Relaxed structures from a DFT study of interstitial Ti in GaAs (F-43m)

They can include metastable forms and reference structures, such as a clean host or a free molecule. Learned potentials proposed many of the starting structures, and made any amorphous part.

A periodic cell (As64Ga64Ti, charge +1, atomic moments summing to 2.2 μB), relaxed in r2SCAN:
129
Lattice="-11.336 0 11.336 0 11.336 11.336 -11.336 11.336 0" pbc="T T T"
Ga -0.007 0.006 0.005
Ga -2.831 2.832 0.003
Ga -5.655 5.656 0.006
Ga -8.514 8.517 0.006
Ga -2.829 0.006 2.828
Ga -5.662 2.835 2.833
Ga -0.005 2.831 2.83
Ga -8.502 5.669 2.84
Ga -2.835 5.662 2.834
Ga -11.337 8.506 2.835
Ga -5.67 8.501 2.841
Ga -8.508 11.336 2.835
As -4.25 4.249 4.249
As -9.921 9.92 4.249
As -12.752 12.753 4.249
As -7.086 7.084 4.254
Ga -5.655 0.007 5.653
Ga -8.502 2.84 5.669
Ga -2.833 2.835 5.662
Ga -11.331 5.669 5.668
Ga -5.667 5.666 5.666
Ga -0.007 5.656 5.653
Ga -14.165 8.517 5.656
Ga -8.505 8.504 5.666
Ga -2.842 8.501 5.669
Ga -11.336 11.335 5.662
Ga -5.669 11.329 5.669
Ga -8.515 14.164 5.655
As -7.085 4.254 7.085
As -9.916 7.084 7.084
As -4.255 7.084 7.085
As -12.746 9.917 7.084
As -7.085 9.915 7.085
As -9.917 12.746 7.083
As -15.589 12.76 7.081
As -12.758 15.59 7.083
Ga -8.517 0.008 8.516
Ga -11.338 2.836 8.508
Ga -5.669 2.84 8.501
Ga -14.165 5.656 8.515
Ga -8.505 5.666 8.504
Ga -2.84 5.669 8.501
Ga -11.329 8.501 8.5
Ga -5.667 8.503 8.504
Ga -0.007 8.517 8.514
Ga -8.502 11.329 8.501
Ga -2.836 11.336 8.507
Ga -14.152 11.355 8.479
Ga -11.355 14.15 8.48
Ga -5.657 14.164 8.514
Ga -16.908 8.602 8.599
Ga -8.601 16.907 8.599
As -9.921 4.249 9.92
As -12.746 7.084 9.915
As -7.085 7.083 9.915
As -9.922 9.922 9.921
As -4.25 9.92 9.92
As -7.085 12.746 9.915
As -18.424 12.76 9.917
As -12.753 12.751 9.919
As -15.585 15.585 9.921
As -12.758 18.423 9.916
As -15.53 9.976 9.976
As -9.977 15.53 9.976
Ga -8.509 2.835 11.337
Ga -11.337 5.662 11.335
Ga -5.669 5.669 11.331
Ga -8.501 8.501 11.328
Ga -2.835 8.507 11.335
Ga -11.336 11.334 11.335
Ga -5.663 11.336 11.334
Ga -14.172 14.169 11.334
Ga -14.152 8.478 11.355
Ga -17.027 11.355 11.355
Ga -8.48 14.151 11.355
Ga -11.356 17.025 11.356
As -9.917 7.084 12.744
As -7.085 9.917 12.744
As -18.423 15.59 12.747
As -15.59 18.423 12.748
As -12.754 4.249 12.752
As -15.59 7.083 12.76
As -18.422 9.917 12.761
As -12.753 9.917 12.753
As -21.257 12.753 12.754
As -15.587 12.752 12.753
As -9.919 12.752 12.753
As -4.249 12.754 12.751
As -12.754 15.583 12.752
As -7.084 15.59 12.758
As -9.917 18.424 12.757
As -12.753 21.255 12.753
Ga -8.517 5.656 14.163
Ga -11.355 8.478 14.151
Ga -5.657 8.517 14.163
Ga -14.171 11.334 14.17
Ga -8.48 11.355 14.151
Ga -17.026 14.151 14.151
Ga -11.335 14.169 14.171
Ga -14.151 17.024 14.15
As -9.978 9.976 15.529
As -15.53 15.529 15.529
As -12.761 7.084 15.589
As -15.585 9.922 15.584
As -18.422 12.747 15.59
As -12.754 12.752 15.586
As -7.083 12.761 15.588
As -21.259 15.583 15.583
As -9.922 15.585 15.584
As -18.42 18.42 15.563
As -12.75 18.423 15.59
As -15.582 21.26 15.58
Ga -8.6 8.601 16.906
Ga -16.907 16.907 16.905
Ga -11.355 11.356 17.027
Ga -14.152 14.15 17.026
As -12.761 9.917 18.421
As -15.591 12.747 18.422
As -9.918 12.761 18.424
As -18.421 15.566 18.42
As -12.749 15.59 18.422
As -21.279 18.42 18.421
Ti -18.422 18.426 18.42
As -15.565 18.42 18.42
As -18.421 21.281 18.421
As -12.755 12.754 21.256
As -15.585 15.584 21.257
As -18.422 18.42 21.277
As -21.262 21.261 21.261

A periodic cell (As64Ga64Ti, charge +3, atomic moments summing to 0.8 μB), relaxed in r2SCAN:
129
Lattice="-11.336 0 11.336 0 11.336 11.336 -11.336 11.336 0" pbc="T T T"
Ga -2.84 2.842 0.014
Ga -0.107 0.115 0.093
Ga -5.596 5.605 0.065
Ga -8.515 8.513 0.159
Ga -2.832 0.013 2.835
Ga -5.654 2.843 2.827
Ga -0.012 2.84 2.839
Ga -2.835 5.658 2.833
Ga -8.492 5.662 2.867
Ga -11.337 8.511 2.866
Ga -5.66 8.498 2.866
Ga -8.508 11.34 2.865
As -4.251 4.255 4.254
As -7.085 7.09 4.263
As -9.915 9.919 4.265
As -12.749 12.752 4.254
Ga -5.564 0.117 5.562
Ga -0.097 5.584 5.575
Ga -2.828 2.84 5.655
Ga -8.492 2.867 5.668
Ga -11.329 5.675 5.675
Ga -5.667 5.673 5.669
Ga -14.138 8.511 5.667
Ga -8.5 8.504 5.682
Ga -2.863 8.5 5.669
Ga -11.333 11.337 5.671
Ga -5.672 11.335 5.675
Ga -8.506 14.143 5.668
As -7.085 4.267 7.088
As -9.918 7.087 7.086
As -4.262 7.09 7.089
As -12.738 9.918 7.088
As -7.083 9.922 7.085
As -9.914 12.742 7.089
As -15.571 12.773 7.112
As -12.763 15.58 7.113
Ga -8.509 0.142 8.494
Ga -11.336 2.868 8.512
Ga -5.668 2.866 8.497
Ga -14.138 5.662 8.513
Ga -8.501 5.683 8.503
Ga -2.862 5.671 8.498
Ga -16.848 8.512 8.487
Ga -11.322 8.503 8.504
Ga -5.681 8.505 8.503
Ga -0.135 8.52 8.507
Ga -14.139 11.338 8.497
Ga -8.499 11.325 8.504
Ga -2.864 11.341 8.513
Ga -11.335 14.143 8.498
Ga -5.657 14.142 8.514
Ga -8.502 16.856 8.498
As -9.916 4.267 9.919
As -12.741 7.089 9.918
As -7.084 7.087 9.919
As -15.555 9.941 9.943
As -9.919 9.922 9.92
As -4.263 9.918 9.919
As -7.085 12.744 9.918
As -18.404 12.779 9.938
As -12.753 12.756 9.93
As -15.585 15.588 9.93
As -9.935 15.555 9.946
As -12.778 18.409 9.941
Ga -8.509 2.865 11.338
Ga -11.335 5.672 11.337
Ga -5.673 5.676 11.331
Ga -14.139 8.496 11.344
Ga -8.501 8.505 11.322
Ga -2.862 8.514 11.341
Ga -16.997 11.345 11.345
Ga -11.329 11.335 11.332
Ga -5.666 11.34 11.337
Ga -8.489 14.143 11.346
Ga -14.167 14.175 11.34
Ga -11.336 17.004 11.342
As -9.915 7.09 12.74
As -7.085 9.919 12.74
As -12.75 4.254 12.753
As -15.578 7.107 12.763
As -18.396 9.943 12.788
As -12.753 9.934 12.756
As -21.232 12.768 12.766
As -15.586 12.759 12.753
As -9.928 12.756 12.756
As -4.25 12.752 12.755
As -18.41 15.587 12.754
As -12.75 15.594 12.752
As -7.1 15.587 12.761
As -15.585 18.412 12.753
As -9.941 18.397 12.796
As -12.759 21.237 12.763
Ga -8.506 5.67 14.141
Ga -11.335 8.5 14.14
Ga -5.664 8.512 14.14
Ga -8.492 11.341 14.139
Ga -14.169 11.346 14.171
Ga -17 14.175 14.173
Ga -11.337 14.176 14.17
Ga -14.168 17.005 14.171
As -12.766 7.117 15.573
As -15.582 9.934 15.588
As -9.936 9.944 15.561
As -18.41 12.756 15.586
As -12.751 12.76 15.588
As -7.109 12.775 15.57
As -21.229 15.583 15.579
As -15.587 15.594 15.589
As -9.928 15.587 15.59
As -18.399 18.407 15.56
As -12.751 18.412 15.589
As -15.576 21.235 15.579
Ga -8.495 8.517 16.869
Ga -11.342 11.348 16.997
Ga -14.17 14.175 17.003
Ga -16.998 17.003 17.002
As -12.779 9.946 18.402
As -15.583 12.755 18.411
As -9.942 12.788 18.398
As -18.393 15.553 18.402
As -12.75 15.588 18.412
As -21.275 18.378 18.405
As -15.546 18.396 18.398
As -18.367 21.285 18.402
Ti -19.852 19.857 19.821
As -12.772 12.779 21.23
As -15.574 15.581 21.238
As -18.406 18.412 21.275
As -21.271 21.279 21.313

A periodic cell (As27Ga27Ti, charge +2, atomic moments summing to 1.5 μB), relaxed in r2SCAN:
55
Lattice="-8.502 0 8.502 0 8.502 8.502 -8.502 8.502 0" pbc="T T T"
Ga -5.68 8.473 2.808
Ga -8.507 11.297 2.808
As -4.272 4.182 4.222
As -7.105 7.065 4.216
As -9.911 9.862 4.214
Ti -2.845 5.661 5.646
Ga -11.345 11.175 5.647
Ga -5.791 5.658 5.689
Ga -8.522 8.452 5.652
As -7.116 9.91 7.031
As -7.116 4.2 7.089
As -9.929 7.045 7.062
As -4.341 7.092 7.145
As -12.774 9.861 7.085
As -9.915 12.687 7.074
Ga -8.515 5.651 8.48
Ga -11.335 8.451 8.474
Ga -14.183 11.297 8.483
Ga -8.468 11.28 8.53
Ga -5.662 14.131 8.469
Ga -8.508 16.973 8.48
Ga -5.754 8.599 8.555
Ga -11.39 14.165 8.593
As -9.905 4.198 9.878
As -12.773 7.064 9.887
As -7.093 7.059 9.9
As -15.596 9.884 9.896
As -9.959 9.907 9.884
As -4.225 9.905 9.916
As -12.784 12.702 9.918
As -7.094 12.751 9.898
As -9.914 15.567 9.909
Ga -11.296 5.663 11.205
Ga -8.434 8.599 11.246
Ga -5.673 5.65 11.318
Ga -11.344 11.316 11.332
Ga -5.719 11.281 11.262
Ga -8.524 14.133 11.327
Ga -11.352 16.952 11.326
As -9.842 7.09 12.656
As -12.773 9.89 12.722
As -15.574 12.702 12.709
As -9.929 12.722 12.736
As -12.758 15.546 12.736
As -7.066 9.911 12.765
Ga -11.346 8.543 14.149
Ga -8.524 11.314 14.146
Ga -11.343 14.135 14.148
Ga -16.899 14.156 14.111
Ga -14.165 16.955 14.143
Ga -14.164 11.315 14.151
As -9.916 9.888 15.575
As -12.755 12.722 15.561
As -15.579 15.565 15.578
Ga -11.345 11.313 16.965

A periodic cell (As27Ga27Ti, charge +3, net moment 1 μB), relaxed in HSE06:
55
Lattice="-8.502 0 8.502 0 8.502 8.502 -8.502 8.502 0" pbc="T T T"
Ga -0.11 0.114 0.107
Ga -2.78 2.79 0.083
Ga -5.689 5.693 0.155
Ga -2.754 0.114 2.75
Ga -0.089 2.784 2.768
Ga -5.671 2.857 2.865
Ga -8.495 5.679 2.868
Ga -2.863 5.664 2.867
Ga -5.688 8.487 2.869
As -4.267 4.261 4.271
As -7.089 7.081 4.274
As -9.921 9.929 4.304
Ga -5.682 0.146 5.68
Ga -8.499 2.856 5.69
Ga -2.862 2.857 5.674
Ga -11.209 5.692 5.674
Ga -5.68 5.668 5.683
Ga -0.149 5.691 5.686
Ga -8.495 8.487 5.675
Ga -2.864 8.488 5.69
Ga -5.682 11.206 5.681
As -7.092 4.26 7.094
As -9.912 7.117 7.126
As -4.269 7.082 7.092
As -12.743 9.945 7.121
As -7.114 9.905 7.119
As -9.949 12.742 7.116
Ga -5.689 2.857 8.499
Ga -8.497 5.664 8.498
Ga -2.865 5.68 8.497
Ga -11.34 8.522 8.525
Ga -5.671 8.488 8.497
Ga -8.514 11.345 8.516
As -9.933 4.297 9.931
As -7.125 7.12 9.914
As -15.56 9.928 9.942
As -9.933 9.945 9.93
As -4.301 9.932 9.923
As -12.748 12.742 9.915
As -9.931 15.553 9.934
As -12.738 7.116 9.954
As -7.113 12.741 9.953
Ga -5.676 5.694 11.21
Ga -8.528 8.527 11.336
Ga -11.349 11.344 11.349
As -9.948 7.118 12.74
As -7.121 9.944 12.743
As -12.719 15.603 12.737
As -12.746 9.905 12.75
As -15.61 12.713 12.757
As -9.912 12.74 12.751
Ti -14.188 14.204 14.177
As -9.941 9.931 15.564
As -12.751 12.726 15.614
As -15.631 15.603 15.645

A periodic cell (As27Ga27Ti, charge +2, net moment 2 μB), relaxed in HSE06:
55
Lattice="-8.502 0 8.502 0 8.502 8.502 -8.502 8.502 0" pbc="T T T"
Ga -2.807 2.804 0.014
Ga -5.682 5.669 0.014
Ga -8.49 8.493 0.014
Ga -8.49 5.67 2.823
Ga -11.303 8.492 2.827
Ga -5.668 8.506 2.837
Ga -8.494 11.304 2.832
Ga -5.651 2.829 2.853
Ga -2.83 5.652 2.855
As -4.239 4.239 4.265
As -7.059 7.062 4.252
As -9.918 9.915 4.262
Ga -8.502 8.471 5.62
Ga -8.49 2.803 5.697
Ga -5.648 5.652 5.674
Ga -14.18 8.492 5.702
Ga -11.331 11.331 5.676
Ga -8.493 14.172 5.706
Ga -11.228 5.765 5.777
Ga -5.819 11.224 5.837
As -7.06 4.231 7.085
As -4.224 7.063 7.084
As -12.746 9.915 7.088
As -9.912 12.74 7.093
As -9.845 7.118 7.163
As -7.152 9.801 7.176
Ga -8.492 5.587 8.515
Ga -11.389 8.471 8.505
Ga -5.593 8.473 8.524
Ga -14.174 11.305 8.513
Ga -8.492 11.357 8.515
Ga -11.299 14.171 8.514
As -9.921 4.23 9.947
As -12.756 7.062 9.948
As -7.138 7.122 9.866
As -9.832 9.801 9.855
As -15.579 9.906 9.929
As -4.234 9.916 9.944
As -12.725 12.725 9.935
As -7.069 12.74 9.938
As -9.901 15.58 9.926
Ga -11.166 11.225 11.191
Ga -5.757 5.764 11.251
Ga -8.482 8.473 11.411
As -9.922 7.064 12.78
As -7.064 9.915 12.771
As -12.742 9.962 12.767
As -15.574 12.725 12.782
Ti -12.743 12.708 12.766
As -9.909 12.726 12.752
As -12.742 15.579 12.766
Ga -11.315 8.508 14.193
As -9.902 9.905 15.605
As -12.758 12.724 15.597
As -15.583 15.58 15.607

A periodic cell (As27Ga27Ti, charge +1, net moment 3 μB), relaxed in HSE06:
55
Lattice="-8.502 0 8.502 0 8.502 8.502 -8.502 8.502 0" pbc="T T T"
Ga -8.492 8.488 0.012
Ga -2.825 5.65 2.849
Ga -11.314 8.484 2.839
Ga -5.668 8.49 2.837
Ga -8.482 11.31 2.844
Ga -5.655 2.823 2.85
As -4.239 4.236 4.265
As -7.067 7.058 4.251
As -9.913 9.911 4.257
Ga -8.49 8.481 5.634
Ga -5.655 5.649 5.678
Ga -14.168 8.484 5.691
Ga -2.814 8.491 5.69
Ga -11.327 11.324 5.678
Ga -8.484 14.159 5.696
Ga -11.233 5.758 5.777
Ga -5.757 11.222 5.781
As -7.065 4.22 7.089
As -4.225 7.057 7.09
As -12.749 9.911 7.091
As -9.913 12.744 7.092
As -9.848 7.122 7.159
As -7.128 9.84 7.155
Ga -8.491 5.596 8.516
Ga -11.374 8.481 8.516
Ga -5.606 8.482 8.515
Ga -14.164 11.309 8.522
Ga -2.819 11.311 8.508
Ga -8.491 11.359 8.515
Ga -11.309 14.16 8.52
Ga -5.673 14.161 8.51
As -9.916 4.22 9.943
As -12.756 7.058 9.941
As -7.132 7.124 9.874
As -9.852 9.84 9.877
As -15.579 9.901 9.93
As -4.231 9.911 9.942
As -12.736 12.74 9.924
As -7.069 12.745 9.939
As -9.905 15.577 9.93
Ga -11.228 11.222 11.247
Ga -5.75 5.756 11.253
Ga -8.499 14.16 11.335
Ga -8.491 8.482 11.398
As -9.915 7.058 12.781
As -12.743 9.895 12.765
As -7.067 9.911 12.775
As -15.579 12.74 12.773
As -9.906 12.741 12.759
Ti -12.744 12.755 12.764
As -12.742 15.586 12.767
Ga -8.501 11.312 14.186
As -9.906 9.903 15.602
As -12.749 12.741 15.607
As -15.579 15.577 15.603

A periodic cell (As27Ga27Ti, net moment 2 μB), relaxed in HSE06:
55
Lattice="-8.502 0 8.502 0 8.502 8.502 -8.502 8.502 0" pbc="T T T"
Ga -5.669 2.837 2.836
Ga -2.833 5.665 2.839
Ga -11.321 8.506 2.829
Ga -8.5 11.324 2.854
As -7.076 7.071 4.235
As -9.924 9.916 4.25
As -4.248 4.247 4.258
Ga -8.499 8.489 5.633
Ga -5.665 5.666 5.673
Ga -11.27 5.797 5.739
Ga -14.178 8.504 5.68
Ga -11.334 11.327 5.675
Ga -5.822 11.271 5.743
Ga -8.509 14.158 5.712
As -7.076 4.227 7.078
As -9.857 7.115 7.148
As -4.22 7.069 7.078
As -7.119 9.839 7.147
As -12.761 9.915 7.083
As -9.916 12.739 7.091
Ga -8.5 0.016 8.507
Ga -8.484 5.613 8.523
Ga -11.373 8.488 8.504
Ga -5.611 8.472 8.518
Ga -14.151 11.329 8.511
Ga -8.495 11.347 8.506
Ga -11.296 14.156 8.499
Ga -5.681 14.167 8.484
As -9.929 4.227 9.931
As -12.771 7.071 9.929
As -7.103 7.106 9.902
As -9.851 9.834 9.881
As -15.583 9.932 9.925
As -4.237 9.932 9.923
As -12.703 12.756 9.856
As -7.084 12.762 9.924
As -9.913 15.597 9.914
Ga -11.254 11.256 11.188
Ga -5.722 5.726 11.292
Ga -14.169 8.52 11.339
Ga -8.523 14.165 11.328
Ga -8.487 8.47 11.394
Ti -12.784 12.795 12.728
As -9.95 12.753 12.738
As -9.929 7.069 12.785
As -12.751 9.949 12.75
As -7.085 9.932 12.768
As -15.667 12.765 12.793
As -12.735 15.657 12.768
Ga -11.339 8.52 14.167
Ga -8.528 11.341 14.161
As -9.923 9.924 15.586
As -12.768 12.757 15.565
As -15.596 15.599 15.595
Ga -11.346 11.341 16.984

A periodic cell (As27Ga27Ti, charge +4), relaxed in HSE06:
55
Lattice="-8.502 0 8.502 0 8.502 8.502 -8.502 8.502 0" pbc="T T T"
Ga -0.115 0.115 0.117
Ga -2.758 2.757 0.103
Ga -5.68 5.695 0.182
Ga -2.745 0.114 2.748
Ga -0.102 2.753 2.758
Ga -5.668 2.864 2.865
Ga -8.486 5.684 2.876
Ga -2.868 5.659 2.869
Ga -5.688 8.481 2.879
As -4.266 4.257 4.272
As -7.082 7.075 4.281
As -9.919 9.918 4.318
Ga -5.684 0.197 5.679
Ga -8.498 2.864 5.692
Ga -2.862 2.862 5.673
Ga -11.183 5.694 5.684
Ga -5.679 5.659 5.684
Ga -0.183 5.695 5.675
Ga -8.482 8.48 5.676
Ga -2.875 8.483 5.69
Ga -5.683 11.185 5.681
As -7.092 4.256 7.095
As -9.903 7.124 7.135
As -4.274 7.077 7.086
As -7.12 9.905 7.124
As -12.733 9.952 7.132
As -9.95 12.741 7.119
Ga -5.691 2.862 8.499
Ga -8.493 5.659 8.492
Ga -2.871 5.684 8.489
Ga -11.332 8.529 8.531
Ga -5.67 8.484 8.485
Ga -8.516 11.349 8.517
As -9.929 4.298 9.933
As -7.136 7.13 9.901
As -15.549 9.919 9.945
As -4.309 9.921 9.924
As -9.935 9.956 9.931
As -12.747 12.743 9.912
As -9.93 15.539 9.936
As -12.728 7.126 9.962
As -7.116 12.74 9.955
Ga -5.688 5.696 11.176
Ga -8.534 8.533 11.328
Ga -11.349 11.351 11.348
As -9.96 7.129 12.727
As -12.742 9.905 12.744
As -7.133 9.957 12.73
As -9.911 12.742 12.746
As -15.602 12.743 12.766
As -12.76 15.593 12.764
Ti -14.181 14.181 14.185
As -9.94 9.922 15.553
As -12.759 12.742 15.606
As -15.604 15.594 15.606

A periodic cell (As27Ga27Ti, charge -2, net moment 2 μB), relaxed in HSE06:
55
Lattice="-8.502 0 8.502 0 8.502 8.502 -8.502 8.502 0" pbc="T T T"
Ga -8.495 8.52 0.183
Ga -2.817 0.083 2.822
Ga -8.514 5.637 2.911
As -4.267 4.261 4.222
As -7.086 7.097 4.29
As -9.907 9.975 4.279
Ga -11.182 5.586 5.616
Ga -14.066 8.48 5.634
Ga -2.885 2.847 5.68
Ga -5.657 5.656 5.684
Ga -8.485 8.542 5.699
Ga -8.394 13.982 6.066
As -7.067 4.22 7.093
As -9.894 7.084 7.082
As -4.243 7.091 7.102
As -12.733 9.89 7.087
As -7.062 9.998 7.075
As -10.042 12.681 7.208
Ga -6.121 14.329 8.298
Ga -8.481 5.659 8.504
Ga -11.374 8.438 8.53
Ga -5.669 8.54 8.48
Ga -14.166 11.286 8.505
Ga -8.542 11.302 8.574
Ga -11.355 14.181 8.55
As -12.895 7.025 9.83
As -9.963 4.301 9.911
As -7.04 7.082 9.9
As -4.256 9.98 9.889
As -12.667 12.653 9.881
As -7.157 12.798 9.935
As -9.887 9.78 9.971
As -15.578 9.965 10.022
As -9.942 15.568 10.014
Ga -14.059 14.116 11.18
Ga -8.522 2.915 11.336
Ga -11.382 5.767 11.324
Ga -14.13 8.48 11.35
Ga -5.707 11.376 11.286
Ga -8.468 8.379 11.441
Ga -11.28 11.249 11.352
As -15.439 12.754 12.597
As -6.993 9.891 12.708
As -12.599 15.513 12.654
As -9.837 6.895 12.846
As -12.68 9.834 12.783
As -9.81 12.617 12.774
Ga -14.086 11.323 14.111
Ga -11.223 8.419 14.181
Ga -8.421 11.185 14.221
Ti -14.427 14.331 14.311
As -7.687 7.819 15.094
As -12.694 12.812 15.509
As -9.932 9.907 15.669
Ga -11.351 11.388 16.951

A periodic cell (As27Ga27Ti, charge -4, net moment 2 μB), relaxed in HSE06:
55
Lattice="-8.502 0 8.502 0 8.502 8.502 -8.502 8.502 0" pbc="T T T"
Ga -8.596 11.527 3.323
As -10.154 9.709 4.063
As -4.26 4.232 4.266
As -7.113 7.08 4.252
Ga -8.329 13.318 5.089
Ga -8.654 8.502 5.584
Ga -11.399 11.147 5.636
Ga -8.535 2.895 5.711
Ga -5.663 5.683 5.693
Ga -2.754 8.397 5.659
Ga -11.332 5.67 5.812
Ga -14.471 8.532 6.136
As -9.967 12.689 6.903
As -7.211 9.95 6.98
As -4.239 7.095 7.122
As -7.063 4.273 7.159
As -9.868 7.074 7.207
As -12.853 9.963 7.249
Ga -5.747 8.599 8.417
Ga -8.637 11.338 8.447
Ga -11.228 14.063 8.408
Ga -11.312 2.892 8.533
Ga -16.845 8.632 8.538
Ga -5.805 14.212 8.486
Ga -8.426 5.686 8.645
Ga -11.372 8.498 8.554
Ga -14.161 11.416 8.71
As -9.821 15.597 9.738
As -12.821 7.064 9.93
As -4.301 9.984 9.86
As -7.153 12.689 9.916
As -9.885 4.238 9.994
As -6.988 7.177 9.986
As -9.925 9.902 9.983
As -12.661 12.856 9.969
As -15.671 10.078 10.089
Ga -3.105 8.15 11.021
Ga -4.915 6.378 11.223
Ga -14.204 8.555 11.334
Ga -8.538 14.196 11.288
Ga -11.327 5.7 11.35
Ga -8.515 8.46 11.422
Ga -11.38 11.337 11.374
Ga -5.706 11.321 11.372
As -14.662 12.573 11.966
As -9.8 6.926 12.85
As -12.693 9.847 12.815
As -9.959 12.813 12.774
As -7.107 9.913 12.868
As -12.606 16.064 13.383
Ti -14.345 14.263 13.793
Ga -14.274 11.321 14.038
As -9.928 9.926 15.609
As -12.849 12.714 15.599
As -15.985 15.377 15.573

A periodic cell (As27Ga27Ti, charge -3, net moment 1 μB), relaxed in HSE06:
55
Lattice="-8.502 0 8.502 0 8.502 8.502 -8.502 8.502 0" pbc="T T T"
Ga -5.71 2.843 2.867
Ga -8.613 11.548 3.285
As -10.173 9.718 4.055
As -4.26 4.244 4.266
As -7.122 7.09 4.255
Ga -8.338 13.305 5.099
Ga -8.667 8.513 5.571
Ga -11.412 11.161 5.635
Ga -5.708 11.28 5.572
Ga -8.52 2.875 5.715
Ga -5.671 5.689 5.683
Ga -11.323 5.649 5.826
Ga -14.43 8.546 6.112
As -9.968 12.683 6.905
As -7.204 9.937 6.973
As -7.07 4.279 7.15
As -4.233 7.101 7.092
As -9.887 7.096 7.201
As -12.835 9.967 7.257
Ga -5.736 8.591 8.404
Ga -8.627 11.334 8.433
Ga -11.221 14.091 8.37
Ga -5.836 14.245 8.512
Ga -11.308 2.887 8.551
Ga -8.432 5.692 8.63
Ga -11.369 8.507 8.579
Ga -16.891 8.637 8.586
Ga -14.183 11.427 8.698
As -9.845 15.587 9.764
As -12.822 7.066 9.937
As -4.327 10 9.851
As -7.165 12.7 9.909
As -12.609 12.845 9.935
As -9.892 4.26 9.981
As -6.982 7.173 9.981
As -9.9 9.905 9.986
As -15.676 10.087 10.102
Ga -3.115 8.2 11.007
Ga -4.92 6.337 11.124
Ga -14.211 8.551 11.336
Ga -8.539 14.198 11.302
Ga -11.327 5.711 11.354
Ga -8.507 8.456 11.435
Ga -11.354 11.337 11.392
As -14.644 12.593 12.033
As -12.68 9.832 12.804
As -9.943 12.807 12.795
As -9.79 6.919 12.85
As -7.087 9.909 12.855
As -12.693 15.916 13.274
Ti -14.36 14.175 13.93
Ga -11.231 8.4 14.158
As -9.927 9.931 15.619
As -12.849 12.708 15.625
As -15.976 15.456 15.581

A periodic cell (As27Ga27Ti, charge -1, net moment 1 μB), relaxed in HSE06:
55
Lattice="-8.502 0 8.502 0 8.502 8.502 -8.502 8.502 0" pbc="T T T"
Ga -2.837 5.671 2.838
Ga -11.32 8.504 2.837
Ga -8.487 11.347 2.872
As -7.073 7.067 4.215
As -9.918 9.923 4.247
As -4.253 4.239 4.252
Ga -8.515 8.459 5.621
Ga -11.298 5.739 5.706
Ga -5.664 5.671 5.67
Ga -14.172 8.503 5.683
Ga -11.33 11.328 5.679
Ga -8.497 14.151 5.722
Ga -5.817 11.291 5.802
As -7.074 4.228 7.076
As -9.895 7.087 7.108
As -4.21 7.069 7.081
As -7.13 9.804 7.133
As -12.762 9.921 7.09
As -9.908 12.734 7.1
Ga -8.508 0.05 8.499
Ga -8.5 5.62 8.506
Ga -11.385 8.457 8.489
Ga -5.615 8.46 8.524
Ga -14.133 11.35 8.523
Ga -8.501 11.305 8.504
Ga -2.876 11.356 8.483
Ga -11.283 14.151 8.512
Ga -5.724 14.155 8.5
As -9.932 4.228 9.931
As -12.794 7.068 9.932
As -7.099 7.08 9.905
As -9.869 9.8 9.874
As -4.231 9.918 9.925
As -15.579 9.952 9.93
As -7.097 12.735 9.912
As -12.686 12.765 9.885
As -9.902 15.616 9.906
Ga -11.197 11.281 11.195
Ga -5.697 5.726 11.313
Ga -5.675 11.321 11.33
Ga -8.507 14.153 11.287
Ga -14.158 8.543 11.351
Ga -8.481 8.456 11.389
As -9.881 12.76 12.671
As -12.76 15.693 12.747
As -9.927 7.067 12.794
As -7.082 9.917 12.772
As -12.749 9.991 12.754
As -15.632 12.772 12.811
Ti -12.743 12.812 12.768
Ga -8.521 11.353 14.132
Ga -11.348 8.538 14.158
As -9.933 9.959 15.575
As -12.843 12.763 15.626
As -15.605 15.616 15.604

A periodic cell (As27Ga27Ti, net moment 4 μB), relaxed in HSE06:
55
Lattice="-8.502 0 8.502 0 8.502 8.502 -8.502 8.502 0" pbc="T T T"
Ga -0.003 0.004 -0.001
Ga -5.67 2.838 2.833
Ga -2.835 5.67 2.837
Ga -11.326 8.494 2.83
Ga -5.676 8.5 2.829
As -7.083 7.076 4.235
As -9.926 9.929 4.242
As -4.254 4.253 4.25
Ga -8.5 8.498 5.625
Ga -2.836 2.837 5.668
Ga -5.668 5.671 5.669
Ga -8.488 14.166 5.688
Ga -11.229 5.756 5.777
Ga -5.749 11.219 5.787
As -7.077 4.235 7.076
As -9.861 7.145 7.145
As -4.234 7.075 7.082
As -12.765 9.928 7.08
As -7.149 9.854 7.145
As -9.926 12.76 7.08
Ga -8.502 5.615 8.505
Ga -11.381 8.498 8.506
Ga -5.623 8.495 8.504
Ga -14.17 11.328 8.521
Ga -8.501 11.367 8.505
Ga -11.318 14.167 8.516
Ga -5.684 14.171 8.503
As -9.928 4.234 9.931
As -12.771 7.075 9.924
As -7.14 7.134 9.867
As -15.591 9.914 9.917
As -9.862 9.855 9.858
As -4.243 9.928 9.925
As -12.741 12.751 9.922
As -7.085 12.763 9.922
As -9.916 15.599 9.915
Ga -5.756 5.76 11.249
Ga -11.224 11.221 11.254
Ga -16.985 11.328 11.34
Ga -8.505 14.172 11.322
Ga -8.502 8.495 11.383
As -12.767 9.916 12.741
As -9.919 12.767 12.738
As -9.923 7.074 12.772
As -7.081 9.928 12.763
As -15.583 12.75 12.769
Ti -12.749 12.758 12.762
As -12.748 15.593 12.76
Ga -11.336 8.51 14.171
Ga -8.519 11.334 14.168
Ga -14.177 16.996 14.181
As -9.925 9.921 15.584
As -12.769 12.768 15.591
As -15.593 15.598 15.593
Ga -11.339 11.334 16.991
